Relaxed structures: BeO

The amount of N in BeO was varied, by putting it in place of one O atom in cells of 32, 16 and 8 atoms. In each cell the atoms and the lattice relaxed.

N substituting for O in BeO (P42/mnm), 6.25% N, spin-polarized, relaxed in PBEsol (VASP):
{"group": "Imm2", "cell": {"a": 6.494, "b": 10.821, "c": 6.576}, "sites": [["Be", "4c", 0.17, 0, 0.5122], ["Be", "4c", 0.1748, 0.5, 0.5003], ["Be", "4d", 0, 0.1266, 0.8287], ["Be", "4d", 0, 0.1282, 0.1704], ["Be", "4d", 0, 0.3757, 0.8255], ["Be", "4d", 0, 0.376, 0.174], ["Be", "8e", 0.1723, 0.2495, 0.4982], ["N", "2a", 0, 0, 0.3028], ["O", "2a", 0, 0, 0.6979], ["O", "2b", 0, 0.5, 0.3108], ["O", "2b", 0, 0.5, 0.6878], ["O", "4d", 0, 0.2501, 0.6883], ["O", "4d", 0, 0.2525, 0.3096], ["O", "8e", 0.19, 0.3759, 0.9997], ["O", "8e", 0.1904, 0.1266, 0.9977]]}

N substituting for O in BeO (P42/mnm), 12.5% N, spin-polarized, relaxed in PBEsol (VASP):
16
Lattice="4.6255 0.0557 2.721 0.0557 4.6255 2.721 -4.6255 -0.0557 2.721" pbc="T T T"
Be 0.801 0.801 1.388
O -0.887 0.864 1.378
N -3.209 1.361 2.721
O 1.446 1.446 2.721
Be 3.122 1.537 2.721
Be -1.461 1.562 2.721
Be 1.537 3.122 2.721
O -1.359 3.211 2.721
Be 0.801 0.801 4.054
O -0.887 0.864 4.064
O 0.919 3.738 4.099
Be -0.752 3.818 4.104
O -1.41 3.159 5.442
Be 1.618 3.165 5.442
O 0.919 3.738 6.785
Be -0.752 3.818 6.781
